Crystal record: Au3Pb (Pm-3m)

Au3Pb was derived from Pd3Pb (Pm-3m) by replacing Pd by Au.

Structure relaxed by PBEsol in the program Quantum ESPRESSO. Also run on that structure: all-electron PBEsol+SOC (FLEUR). Relaxed separately: the machine-learned potential PET-OMAD-S and r2SCAN (VASP).

Computing times, on virtual CPUs of a shared Intel Xeon server
Method | k-points | One run
PBEsol (Quantum ESPRESSO) | 9×9×9 | 80 s on 1 CPU
PBEsol+SOC (FLEUR) | 9×9×9 | not given
r2SCAN (VASP) | 9×9×9 | not given
PET-OMAD-S | n/a | under 1 s on 1 CPU
One run is the wall time to compute the 4-atom cell from scratch, at fixed geometry with those k-points, plus any analysis of its bands, orbitals and charges, which differs between methods.

A machine-learned potential finds that this structure, once disturbed, distorts and gains at least 72 meV per atom. The density of states is a broadened average over interpolated bands, and can be 20% or more from the value at the Fermi level itself.

data_Au3Pb
_symmetry_space_group_name_H-M 'Pm-3m'
_symmetry_Int_Tables_number 221
_cell_length_a 4.272
_cell_length_b 4.272
_cell_length_c 4.272
_cell_angle_alpha 90
_cell_angle_beta 90
_cell_angle_gamma 90
loop_
_atom_site_label
_atom_site_fract_x
_atom_site_fract_y
_atom_site_fract_z
Au1 0 0.5 0.5
Pb1 0 0 0

Formation energy (eV/atom): PBEsol gives 0.080, r2SCAN gives 0.072
Volume per atom (Å³): PBEsol gives 19.50, PET-OMAD-S gives 19.60, r2SCAN gives 20.37
Bulk modulus (GPa): PBEsol gives 112
Density of states at E_F (states/eV per atom): PBEsol gives 0.32, PBEsol+SOC gives 0.34, r2SCAN gives 0.31
Shear modulus (GPa): PBEsol gives 6
Debye temperature from elasticity (K): PBEsol gives 76
Highest phonon at Γ (cm⁻¹): PBEsol gives 113, PET-OMAD-S gives 110

It has no band gap in PBEsol. The force field EAM disagrees on the Debye temperature from elasticity, giving 130 K. Local-orbital vdW-DF in the program SIESTA disagrees on the volume per atom, giving 22.42 Å³.

At 0 K, PBEsol finds no imaginary vibration at the zone centre, though PET-OMAD-S finds almost no stiffness against one strain. In PBEsol it is unstable against its elements.